Computed properties of Sc2TiAlN (P4/mmm)

The starting structure is a calculated one from the Alexandria database (agm001611013).

We optimised the atoms and lattice with plane-wave r2SCAN in our DFT code, keeping the symmetry. For comparison we relaxed it with PBEsol (our DFT code).

Computing times, on virtual CPUs of a shared AMD EPYC server
Method | k-points | One run
r2SCAN (our DFT code) | 9×9×9 | 34 s on 1 CPU
PBEsol (our DFT code) | 9×9×9 | 19 s on 1 CPU
v2-sregTM (VASP) | 9×9×9 | not given
MS2 (VASP) | 9×9×9 | not given
HSE06 (our DFT code) | 7×7×7 | 50 s on 2 CPUs
PBEsol+DMFT (w2dynamics) | 14×12×12 | not given
One run is the wall time to compute the 5-atom cell from scratch, at fixed geometry with those k-points, plus any analysis of its bands, orbitals and charges, which differs between methods. DMFT's k-points and times are for primitive cells, which can have fewer atoms, and one run covers its bands and all the iterations of its loop.

The plasma energy is the unscreened one, from the bands' slopes on the Fermi surface, which was sampled on a fine grid of its own, and not on the k-mesh. It is not the plasmon's energy, which is shifted by transitions between bands. Among metals that have been measured, Drude fits to optical data mostly come within 10% of such values for simple and noble metals. They are up to about 40% lower for transition metals and their compounds, and lower still for strongly correlated ones. The mean over directions is a root mean square. The resistivity is only the part that phonons cause in a perfect, ordered crystal, by the Boltzmann equation with harmonic phonons and no thermal expansion. In tests, half of 74 compounds measured 1.1 to 2 times r2SCAN's value, or 1.2 to 2.1 times PBEsol's, in part from their defects. A quarter measured more, carbides often several times as much, and a few about a third less than was computed. The mean over directions is the inverse of the mean conductivity, and is near a polycrystal's value.

The crystal is tetragonal (P4/mmm). Its primitive cell in fractional coordinates:
a, b, c = 4.386, 4.386, 4.144 Å; α, β, γ = 90°, 90°, 90°
N 0 0 0.5
Al 0.5 0.5 0
Sc 0 0.5 0.5
Sc 0.5 0 0.5
Ti 0 0 0

At 0 K, r2SCAN finds no imaginary vibration in a supercell of 135 atoms.

Property | r2SCAN | PBEsol
Formation energy (eV/atom) | −1.125 | −1.094
Volume per atom (Å³) | 15.94 | 15.60
Resistivity from phonons at 300 K (mean over directions), in μΩ cm | 35.1 | 31.5
Drude plasma energy (mean over directions), in eV | 3.71 | 3.67

It has no band gap in r2SCAN, and the states at the Fermi level are mainly Ti d and Sc d. It has none in HSE06 either. Dynamical mean-field theory (PBEsol+DMFT in w2dynamics; U = 4.6 eV and J = 0.57 eV on Ti d; a static U of 6 eV on N p) describes the paramagnet at 600 K. Such results depend on U and J, and some true Mott insulators stay metals. The paramagnet is a Fermi liquid. It has a mass enhancement of 1.2 and no large unscreened d moment.